Crystal record: TiMoCu2 (P4mm)

TiMoCu2 was modelled from TiCoCu2 (P4mm; itself made from TiCu by substitution) by replacing Co by Mo.

How was it computed?
The geometry is from PBEsol (VASP, 500 eV cutoff) under symmetry constraints. Values from the machine-learned potential MACE-MPA-0 follow a separate relaxation.

Computing times, on virtual CPUs of a shared server
Method | k-points | One run
PBEsol (VASP) | 13×13×7 | 1.9 min on 1 CPU
r2SCAN (VASP) | 13×13×7 | 7.7 min on 1 CPU
MACE-MPA-0 | n/a | under 1 s on 1 CPU
One run is the wall time to compute the 4-atom cell from scratch, at fixed geometry with those k-points, plus any analysis of its bands, orbitals and charges, which differs between methods.

A machine-learned potential finds that this structure, once disturbed, distorts and gains at least 43 meV per atom. The plasma energy is the unscreened one, from the bands' slopes on the Fermi surface, which was sampled on a fine grid of its own, and not on the k-mesh. It is not the plasmon's energy, which is shifted by transitions between bands. Among metals that have been measured, Drude fits to optical data mostly come within 10% of such values for simple and noble metals. They are up to about 40% lower for transition metals and their compounds, and lower still for strongly correlated ones. The mean over directions is a root mean square. The product ρλ of resistivity and mean free path follows from the Fermi surface alone, which was sampled on a fine grid of its own, and not on the k-mesh. It assumes one mean free path λ for all electrons, and gives neither ρ nor λ by itself. The smaller it is, the less resistivity a thin film's or wire's surfaces add. As a guide to real films it is rough: among metals that have been measured, fits to resistivity against thickness match it for some, and are larger for most, at times tenfold. The mean over directions is a harmonic one, and can be far from the value in any one direction: here the values in the basal plane and along c differ by a factor of up to 1.8.

Where are the atoms?
The crystal is tetragonal (P4mm). Its primitive cell in JSON:
{"lattice_angstrom": [[3.144, 0.0, 0.0], [0.0, 3.144, 0.0], [0.0, 0.0, 5.5306]], "species": ["Ti", "Mo", "Cu", "Cu"], "fractional": [[0.5, 0.5, 0.6296], [0.0, 0.0, 0.3673], [0.0, 0.0, 0.8904], [0.5, 0.5, 0.1127]]}

What does the calculation predict?
Method | Formation energy (eV/atom) | Volume per atom (Å³) | Drude plasma energy (mean over directions), in eV | Resistivity times mean free path, ρλ (mean over directions), in 10⁻¹⁶ Ω m²
PBEsol | 0.100 | 13.67 | 3.51 | 11.2
MACE-MPA-0 | 0.025 | 13.96 | n/a | n/a

It has no band gap in PBEsol, and the states at the Fermi level are mainly Mo d and Ti d.

What is known of its stability?
At 0 K, PBEsol finds no imaginary vibration at the zone centre, though MACE-MPA-0 finds almost no stiffness against one strain. In PBEsol it is unstable against its elements.